Relaxed structures: Hf5In

In Hf5In, one Hf atom in 30 (next to 10 Hf and 2 In) was replaced by Ti or Zr. All runs used one cell of 36 atoms, in which the atoms and the lattice relaxed.

Hf5In (P-62m), relaxed in HSE06:
{"group": "P-62m", "cell": {"a": 5.513, "c": 5.101}, "sites": [["Hf", "2c", "1/3", "2/3", 0], ["Hf", "3g", 0, 0.6739, 0.5], ["In", "1a", 0, 0, 0]]}

Ti substituting for Hf (next to 10 Hf and 2 In) in Hf5In (P-62m), 1 in 30, relaxed in r2SCAN:
{"group": "Amm2", "cell": {"a": 10.144, "b": 9.49, "c": 16.389}, "sites": [["Hf", "2a", 0, 0, 0.557], ["Hf", "2a", 0, 0, 0.8912], ["Hf", "2b", 0.5, 0, 0.224], ["Hf", "2b", 0.5, 0, 0.5573], ["Hf", "2b", 0.5, 0, 0.8911], ["Hf", "4d", 0, 0.1626, 0.0551], ["Hf", "4d", 0, 0.1637, 0.3852], ["Hf", "4d", 0, 0.164, 0.7216], ["Hf", "4e", 0.5, 0.1633, 0.3878], ["Hf", "4e", 0.5, 0.1638, 0.0547], ["Hf", "4e", 0.5, 0.164, 0.7207], ["Hf", "8f", 0.2477, 0.1653, 0.1677], ["Hf", "8f", 0.2492, 0.1667, 0.5001], ["Hf", "8f", 0.2502, 0.1659, 0.8336], ["In", "4c", 0.2479, 0, 0.3324], ["In", "4c", 0.2497, 0, 0.6666], ["In", "4c", 0.25, 0, 0.0005], ["Ti", "2a", 0, 0, 0.2242]]}

Ti substituting for Hf (next to 10 Hf and 2 In) in Hf5In (P-62m), 1 in 30, relaxed in PBEsol:
{"group": "Amm2", "cell": {"a": 10.08, "b": 9.371, "c": 16.195}, "sites": [["Hf", "2a", 0, 0, 0.1094], ["Hf", "2a", 0, 0, 0.4432], ["Hf", "2a", 0, 0, 0.7766], ["Hf", "2b", 0.5, 0, 0.1094], ["Hf", "2b", 0.5, 0, 0.4435], ["Hf", "4d", 0, 0.164, 0.612], ["Hf", "4d", 0, 0.1646, 0.9451], ["Hf", "4d", 0, 0.1648, 0.279], ["Hf", "4e", 0.5, 0.1633, 0.9445], ["Hf", "4e", 0.5, 0.1644, 0.6143], ["Hf", "4e", 0.5, 0.1649, 0.2784], ["Hf", "8f", 0.2499, 0.166, 0.1664], ["Hf", "8f", 0.2507, 0.1666, 0.4999], ["Hf", "8f", 0.2524, 0.1653, 0.8323], ["In", "4c", 0.25, 0, 0.9995], ["In", "4c", 0.2503, 0, 0.3334], ["In", "4c", 0.2523, 0, 0.6675], ["Ti", "2b", 0.5, 0, 0.7761]]}

Ti substituting for Hf (next to 10 Hf and 2 In) in Hf5In (P-62m), 1 in 30, relaxed in HSE06:
{"group": "Amm2", "cell": {"a": 10.178, "b": 9.544, "c": 16.472}, "sites": [["Hf", "2a", 0, 0, 0.1085], ["Hf", "2a", 0, 0, 0.4423], ["Hf", "2a", 0, 0, 0.7755], ["Hf", "2b", 0.5, 0, 0.1085], ["Hf", "2b", 0.5, 0, 0.4426], ["Hf", "4d", 0, 0.1627, 0.6123], ["Hf", "4d", 0, 0.1632, 0.9454], ["Hf", "4d", 0, 0.1634, 0.2796], ["Hf", "4e", 0.5, 0.1619, 0.945], ["Hf", "4e", 0.5, 0.163, 0.6155], ["Hf", "4e", 0.5, 0.1633, 0.2785], ["Hf", "8f", 0.2498, 0.1659, 0.1664], ["Hf", "8f", 0.2509, 0.1667, 0.4998], ["Hf", "8f", 0.2525, 0.1651, 0.8321], ["In", "4c", 0.2501, 0, 0.9996], ["In", "4c", 0.2504, 0, 0.3334], ["In", "4c", 0.252, 0, 0.6676], ["Ti", "2b", 0.5, 0, 0.7756]]}

Zr substituting for Hf (next to 10 Hf and 2 In) in Hf5In (P-62m), 1 in 30, relaxed in r2SCAN:
{"group": "Amm2", "cell": {"a": 10.174, "b": 9.493, "c": 16.463}, "sites": [["Hf", "2a", 0, 0, 0.1091], ["Hf", "2a", 0, 0, 0.4423], ["Hf", "2a", 0, 0, 0.7756], ["Hf", "2b", 0.5, 0, 0.1092], ["Hf", "2b", 0.5, 0, 0.4422], ["Hf", "4d", 0, 0.1635, 0.9454], ["Hf", "4d", 0, 0.1636, 0.2787], ["Hf", "4d", 0, 0.1638, 0.612], ["Hf", "4e", 0.5, 0.1634, 0.2789], ["Hf", "4e", 0.5, 0.1634, 0.6112], ["Hf", "4e", 0.5, 0.1641, 0.946], ["Hf", "8f", 0.2493, 0.1671, 0.8337], ["Hf", "8f", 0.2498, 0.1667, 0.5001], ["Hf", "8f", 0.25, 0.167, 0.1669], ["In", "4c", 0.2495, 0, 0.6665], ["In", "4c", 0.2499, 0, 0.3334], ["In", "4c", 0.25, 0, 0.0001], ["Zr", "2b", 0.5, 0, 0.7749]]}

Zr substituting for Hf (next to 10 Hf and 2 In) in Hf5In (P-62m), 1 in 30, relaxed in PBEsol:
{"group": "Amm2", "cell": {"a": 10.11, "b": 9.375, "c": 16.259}, "sites": [["Hf", "2a", 0, 0, 0.1096], ["Hf", "2a", 0, 0, 0.4429], ["Hf", "2a", 0, 0, 0.7762], ["Hf", "2b", 0.5, 0, 0.1097], ["Hf", "2b", 0.5, 0, 0.4426], ["Hf", "4d", 0, 0.1642, 0.9452], ["Hf", "4d", 0, 0.1644, 0.2785], ["Hf", "4d", 0, 0.1645, 0.6118], ["Hf", "4e", 0.5, 0.1642, 0.2786], ["Hf", "4e", 0.5, 0.1642, 0.611], ["Hf", "4e", 0.5, 0.1648, 0.9456], ["Hf", "8f", 0.2493, 0.167, 0.8337], ["Hf", "8f", 0.2498, 0.1667, 0.5], ["Hf", "8f", 0.25, 0.1669, 0.1669], ["In", "4c", 0.2496, 0, 0.6666], ["In", "4c", 0.2499, 0, 0.3334], ["In", "4c", 0.25, 0, 0.0002], ["Zr", "2b", 0.5, 0, 0.7753]]}

Zr substituting for Hf (next to 10 Hf and 2 In) in Hf5In (P-62m), 1 in 30, relaxed in HSE06:
{"group": "Amm2", "cell": {"a": 10.206, "b": 9.546, "c": 16.553}, "sites": [["Hf", "2a", 0, 0, 0.1086], ["Hf", "2a", 0, 0, 0.442], ["Hf", "2a", 0, 0, 0.7753], ["Hf", "2b", 0.5, 0, 0.1088], ["Hf", "2b", 0.5, 0, 0.4419], ["Hf", "4d", 0, 0.1629, 0.9456], ["Hf", "4d", 0, 0.163, 0.2789], ["Hf", "4d", 0, 0.1632, 0.6122], ["Hf", "4e", 0.5, 0.1628, 0.6116], ["Hf", "4e", 0.5, 0.163, 0.2791], ["Hf", "4e", 0.5, 0.1633, 0.946], ["Hf", "8f", 0.2495, 0.1669, 0.8336], ["Hf", "8f", 0.2498, 0.1667, 0.5], ["Hf", "8f", 0.25, 0.1669, 0.1669], ["In", "4c", 0.2497, 0, 0.6665], ["In", "4c", 0.2499, 0, 0.3334], ["In", "4c", 0.25, 0, 0.0001], ["Zr", "2b", 0.5, 0, 0.7745]]}
